Relaxed structures: In4Ga4As5Sb3

In In4Ga4As5Sb3, one Sb atom in 6 (site 2 of 2) was replaced by Ge or Te. All runs used one cell of 32 atoms, in which the atoms and the lattice relaxed.

Ge substituting for Sb (site 2 of 2) in In4Ga4As5Sb3 (Amm2), 1 in 6, relaxed in r2SCAN:
32
Lattice="8.4323 0 0 0 -8.5177 0 4.2161 -4.2588 -12.2193" pbc="T T T"
As 8.432 -4.259 -10.966
As 4.216 -8.518 -10.868
As 8.432 -8.518 -10.881
As 4.216 -4.259 -10.949
In 4.216 -10.674 -9.358
In 8.432 -10.684 -9.372
In 4.216 -6.361 -9.358
In 8.432 -6.351 -9.372
Sb 6.33 -10.673 -7.532
Sb 10.534 -10.673 -7.532
Sb 6.33 -6.363 -7.532
Sb 10.534 -6.363 -7.532
Ga 6.463 -8.518 -6.035
Ga 10.402 -8.518 -6.035
Ga 2.093 -4.259 -5.921
Ga 6.34 -4.259 -5.921
Sb 4.216 -8.518 -4.619
Ge 8.432 -8.518 -4.588
As 4.216 -4.259 -4.57
As 8.432 -4.259 -4.554
In 8.432 -6.429 -3.016
In 8.432 -2.088 -3.016
In 4.216 -6.315 -2.914
In 4.216 -2.202 -2.914
As 2.082 -6.355 -1.375
As 6.351 -6.355 -1.375
As 2.082 -2.162 -1.375
As 6.351 -2.162 -1.375
Ga 2.107 -8.518 -0.092
Ga 6.325 -8.518 -0.092
Ga 2.099 -4.259 -0.014
Ga 6.333 -4.259 -0.014

Ge substituting for Sb (site 2 of 2) in In4Ga4As5Sb3 (Amm2), 1 in 6, relaxed in PBEsol:
32
Lattice="8.4103 0 0 0 -8.4897 0 4.2051 -4.2448 -12.1785" pbc="T T T"
As 4.205 -4.245 -10.917
As 8.41 -4.245 -10.93
As 4.205 -8.49 -10.83
As 8.41 -8.49 -10.838
In 8.41 -10.652 -9.339
In 4.205 -10.642 -9.329
In 4.205 -6.337 -9.329
In 8.41 -6.327 -9.339
Sb 6.311 -10.641 -7.509
Sb 10.509 -10.641 -7.509
Sb 6.311 -6.339 -7.509
Sb 10.509 -6.339 -7.509
Ga 6.446 -8.49 -6.018
Ga 10.374 -8.49 -6.018
Ga 2.089 -4.245 -5.897
Ga 6.322 -4.245 -5.897
Sb 4.205 -8.49 -4.611
Ge 8.41 -8.49 -4.57
As 4.205 -4.245 -4.554
As 8.41 -4.245 -4.538
In 8.41 -6.405 -3.001
In 8.41 -2.085 -3.001
In 4.205 -6.297 -2.906
In 4.205 -2.193 -2.906
As 2.077 -6.334 -1.372
As 6.334 -6.334 -1.372
As 2.077 -2.156 -1.372
As 6.334 -2.156 -1.372
Ga 2.103 -8.49 -0.094
Ga 6.308 -8.49 -0.094
Ga 2.096 -4.245 -0.009
Ga 6.314 -4.245 -0.009

Ge substituting for Sb (site 2 of 2) in In4Ga4As5Sb3 (Amm2), 1 in 6, relaxed in HSE06:
32
Lattice="8.4584 0 0 0 -8.498 0 4.2292 -4.249 -12.253" pbc="T T T"
As 4.229 -4.249 -10.974
As 8.458 -4.249 -10.986
As 4.229 -8.498 -10.894
As 8.458 -8.498 -10.905
In 8.458 -10.658 -9.389
In 4.229 -10.65 -9.378
In 4.229 -6.346 -9.378
In 8.458 -6.338 -9.389
Sb 6.348 -10.648 -7.565
Sb 10.569 -10.648 -7.565
Sb 6.348 -6.348 -7.565
Sb 10.569 -6.348 -7.565
Ga 6.474 -8.498 -6.05
Ga 10.443 -8.498 -6.05
Ga 2.104 -4.249 -5.943
Ga 6.355 -4.249 -5.943
Sb 4.229 -8.498 -4.633
Ge 8.458 -8.498 -4.611
As 4.229 -4.249 -4.583
As 8.458 -4.249 -4.577
In 8.458 -6.411 -3.01
In 8.458 -2.087 -3.01
In 4.229 -6.304 -2.925
In 4.229 -2.194 -2.925
As 2.093 -6.342 -1.386
As 6.365 -6.342 -1.386
As 2.093 -2.156 -1.386
As 6.365 -2.156 -1.386
Ga 2.115 -8.498 -0.085
Ga 6.344 -8.498 -0.085
Ga 2.106 -4.249 -0.009
Ga 6.352 -4.249 -0.009

Te substituting for Sb (site 2 of 2) in In4Ga4As5Sb3 (Amm2), 1 in 6, relaxed in r2SCAN:
32
Lattice="8.5972 0 0 0 -8.6192 0 4.2986 -4.3096 -12.1589" pbc="T T T"
Ga 6.439 -8.619 -12.149
Ga 10.755 -8.619 -12.149
As 4.299 -4.31 -10.887
As 8.597 -4.31 -10.913
As 4.299 -8.619 -10.816
As 8.597 -8.619 -10.838
In 4.299 -10.799 -9.313
In 8.597 -10.802 -9.343
In 4.299 -6.44 -9.313
In 8.597 -6.437 -9.343
Sb 6.462 -10.846 -7.544
Sb 10.732 -10.846 -7.544
Sb 6.462 -6.392 -7.544
Sb 10.732 -6.392 -7.544
Ga 2.228 -8.619 -6.17
Ga 6.369 -8.619 -6.17
Ga 2.167 -4.31 -5.887
Ga 6.43 -4.31 -5.887
Te 8.597 -8.619 -4.571
As 4.299 -4.31 -4.553
As 8.597 -4.31 -4.58
Sb 4.299 -8.619 -4.535
In 4.299 -6.354 -2.896
In 4.299 -2.266 -2.896
In 8.597 -6.289 -2.837
In 8.597 -2.33 -2.837
As 2.159 -6.437 -1.34
As 6.438 -6.437 -1.34
As 2.159 -2.182 -1.34
As 6.438 -2.182 -1.34
Ga 2.141 -8.619 -0.062
Ga 6.457 -8.619 -0.062

Te substituting for Sb (site 2 of 2) in In4Ga4As5Sb3 (Amm2), 1 in 6, relaxed in PBEsol:
32
Lattice="8.5693 0 0 0 -8.5939 0 4.2847 -4.297 -12.0958" pbc="T T T"
Ga 6.415 -8.594 -12.084
Ga 10.724 -8.594 -12.084
As 8.569 -4.297 -10.86
As 4.285 -8.594 -10.755
As 8.569 -8.594 -10.783
As 4.285 -4.297 -10.827
In 4.285 -10.767 -9.261
In 8.569 -10.771 -9.298
In 4.285 -6.42 -9.261
In 8.569 -6.416 -9.298
Sb 6.444 -10.817 -7.507
Sb 10.694 -10.817 -7.507
Sb 6.444 -6.371 -7.507
Sb 10.694 -6.371 -7.507
Ga 2.218 -8.594 -6.136
Ga 6.352 -8.594 -6.136
Ga 2.16 -4.297 -5.859
Ga 6.409 -4.297 -5.859
As 8.569 -4.297 -4.56
Sb 4.285 -8.594 -4.507
Te 8.569 -8.594 -4.548
As 4.285 -4.297 -4.529
In 4.285 -6.335 -2.879
In 4.285 -2.259 -2.879
In 8.569 -6.275 -2.827
In 8.569 -2.319 -2.827
As 2.152 -6.419 -1.331
As 6.417 -6.419 -1.331
As 2.152 -2.175 -1.331
As 6.417 -2.175 -1.331
Ga 2.131 -8.594 -0.061
Ga 6.438 -8.594 -0.061

Te substituting for Sb (site 2 of 2) in In4Ga4As5Sb3 (Amm2), 1 in 6, relaxed in HSE06:
32
Lattice="8.5919 0 0 0 -8.6225 0 4.2959 -4.3112 -12.1947" pbc="T T T"
Ga 6.435 -8.622 -12.185
Ga 10.749 -8.622 -12.185
As 8.592 -8.622 -10.862
As 4.296 -4.311 -10.91
As 8.592 -4.311 -10.934
As 4.296 -8.622 -10.841
In 8.592 -10.805 -9.364
In 8.592 -6.44 -9.364
In 4.296 -10.803 -9.336
In 4.296 -6.442 -9.336
Sb 6.458 -10.849 -7.568
Sb 10.726 -10.849 -7.568
Sb 6.458 -6.396 -7.568
Sb 10.726 -6.396 -7.568
Ga 2.228 -8.622 -6.186
Ga 6.364 -8.622 -6.186
Ga 2.166 -4.311 -5.912
Ga 6.426 -4.311 -5.912
Te 8.592 -8.622 -4.585
As 4.296 -4.311 -4.564
As 8.592 -4.311 -4.592
Sb 4.296 -8.622 -4.544
In 4.296 -6.357 -2.908
In 8.592 -6.295 -2.853
In 4.296 -2.265 -2.908
In 8.592 -2.327 -2.853
As 2.157 -6.44 -1.35
As 6.434 -6.44 -1.35
As 2.157 -2.183 -1.35
As 6.434 -2.183 -1.35
Ga 2.139 -8.623 -0.06
Ga 6.453 -8.623 -0.06
